Relaxed structures: HfSeTe

One point defect at a time was put into a sheet of strained HfSeTe: Te-on-Se antisite; Hf vacancy; Te vacancy. The perfect cell has 36 atoms. Its lattice was held, and the atoms relaxed.

A sheet of HfSeTe, under +4.8% of biaxial strain in its plane, relaxed in PBE (VASP):
36
Lattice="-12.1617 7.0216 0 0 -14.0432 0 0 0 16.3792" pbc="T T F"
Te -2.027 -10.532 6.604
Te -8.108 -7.022 6.604
Te -4.054 -7.022 6.604
Te 0 -7.022 6.604
Te -10.135 -3.511 6.604
Te -6.081 -3.511 6.604
Te -2.027 -3.511 6.604
Te -8.108 0 6.604
Te -4.054 0 6.604
Te 0 0 6.604
Te -10.135 3.511 6.604
Te -6.081 3.511 6.604
Hf 0 -11.703 8.383
Hf -6.081 -8.192 8.383
Hf -2.027 -8.192 8.383
Hf -8.108 -4.681 8.383
Hf -4.054 -4.681 8.383
Hf 0 -4.681 8.383
Hf -10.135 -1.17 8.383
Hf -6.081 -1.17 8.383
Hf -2.027 -1.17 8.383
Hf -8.108 2.341 8.383
Hf -4.054 2.341 8.383
Hf -10.135 5.851 8.383
Se -4.054 -9.362 9.763
Se 0 -9.362 9.763
Se -10.135 -5.851 9.763
Se -6.081 -5.851 9.763
Se -2.027 -5.851 9.763
Se -8.108 -2.341 9.763
Se -4.054 -2.341 9.763
Se 0 -2.341 9.763
Se -10.135 1.17 9.763
Se -6.081 1.17 9.763
Se -2.027 1.17 9.763
Se -8.108 4.681 9.763

A neutral Te-on-Se antisite in a sheet of HfSeTe, under +4.8% of biaxial strain in its plane, 36-atom cell, relaxed in PBE (VASP):
36
Lattice="-12.1617 7.0216 0 0 -14.0432 0 0 0 16.3792" pbc="T T F"
Te -2.043 -10.523 6.587
Te -12.138 -7.008 6.633
Te -8.131 -7.008 6.633
Te -4.061 -7.017 6.582
Te 0 -7.029 6.582
Te -10.135 -3.538 6.633
Te -6.065 -3.502 6.587
Te -2.02 -3.507 6.582
Te -8.107 -0.008 6.582
Te -4.047 0.004 6.582
Te -10.135 3.493 6.587
Te -6.088 3.514 6.582
Hf -0.055 -11.671 8.39
Hf -6.083 -8.191 8.369
Hf -2.036 -8.183 8.364
Hf -4.041 -4.677 8.364
Hf -0.003 -4.694 8.364
Hf -8.053 -4.649 8.39
Hf -10.135 -1.172 8.369
Hf -6.072 -1.161 8.364
Hf -2.025 -1.169 8.369
Hf -8.105 2.328 8.364
Hf -4.066 2.344 8.364
Hf -10.135 5.788 8.39
Se -4.056 -9.361 9.748
Se -4.052 -2.34 9.748
Se -10.135 1.168 9.748
Se -0.014 -9.33 9.76
Se -6.046 -5.855 9.76
Se -2.027 -5.851 9.752
Se -0.021 -2.369 9.76
Se -8.094 -2.309 9.76
Se -6.081 1.17 9.752
Se -2.062 1.166 9.76
Se -8.087 4.653 9.76
Te -10.135 -5.851 10.075

A neutral Hf vacancy in a sheet of HfSeTe, under +4.8% of biaxial strain in its plane, 36-atom cell, relaxed in PBE (VASP):
35
Lattice="-12.1617 7.0216 0 0 -14.0432 0 0 0 16.3792" pbc="T T F"
Te -2.379 -10.329 6.53
Te -9.783 -3.308 6.53
Te 0 -0.406 6.53
Te -6.071 -10.509 6.564
Te -8.083 -7.036 6.593
Te -4.069 -7.042 6.564
Te 0 -6.993 6.593
Te -6.091 -3.487 6.564
Te -2.002 -3.514 6.564
Te -8.093 -0.02 6.564
Te -4.079 -0.014 6.593
Te -10.16 3.508 6.564
Hf -6.085 -8.189 8.414
Hf -4.054 -4.681 8.364
Hf 0 -4.686 8.414
Hf -6.076 -1.168 8.414
Hf -8.108 2.341 8.364
Hf -1.973 -8.203 8.462
Hf -10.117 -8.14 8.462
Hf -8.144 -4.722 8.462
Hf -10.189 -1.181 8.462
Hf -2.045 -1.118 8.462
Hf -4.017 2.299 8.462
Se 0 -9.233 9.729
Se -10.023 -5.916 9.729
Se -2.139 1.106 9.729
Se -4.081 -9.347 9.792
Se -6.026 -5.86 9.76
Se -2.047 -5.8 9.76
Se -4.089 -2.384 9.76
Se 0 -2.371 9.792
Se -8.081 -2.325 9.792
Se -10.115 1.222 9.76
Se -6.136 1.162 9.76
Se -8.073 4.638 9.76

A neutral Te vacancy in a sheet of HfSeTe, under +4.8% of biaxial strain in its plane, 36-atom cell, relaxed in PBE (VASP):
35
Lattice="-12.1617 7.0216 0 0 -14.0432 0 0 0 16.3792" pbc="T T F"
Te -4.054 -7.022 6.521
Te -8.108 0 6.521
Te -1.963 -10.494 6.623
Te -8.107 -7.096 6.623
Te 0 -6.949 6.576
Te -10.198 -3.473 6.623
Te -6.144 -3.547 6.576
Te -2.092 -3.475 6.623
Te -4.055 -0.074 6.623
Te -10.07 3.547 6.623
Te -6.018 3.474 6.576
Hf -5.956 -8.233 8.357
Hf -2.054 -8.063 8.357
Hf -4.152 -4.769 8.357
Hf -8.14 -4.699 8.366
Hf 0 -4.644 8.366
Hf -6.206 -1.212 8.357
Hf -10.108 -1.041 8.357
Hf -8.01 2.253 8.357
Hf -4.022 2.322 8.366
Hf 0 -11.282 8.531
Hf -2.391 -1.381 8.531
Hf -9.77 5.641 8.531
Se -10.268 -5.928 9.55
Se 0 -2.187 9.55
Se -1.894 1.093 9.55
Se -4.012 -9.382 9.774
Se -6.119 -5.878 9.774
Se -2.031 -5.805 9.774
Se -8.15 -2.36 9.774
Se -6.043 1.144 9.774
Se -10.131 1.216 9.774
Se 0 -9.154 9.919
Se -4.234 -2.445 9.919
Se -7.927 4.577 9.919
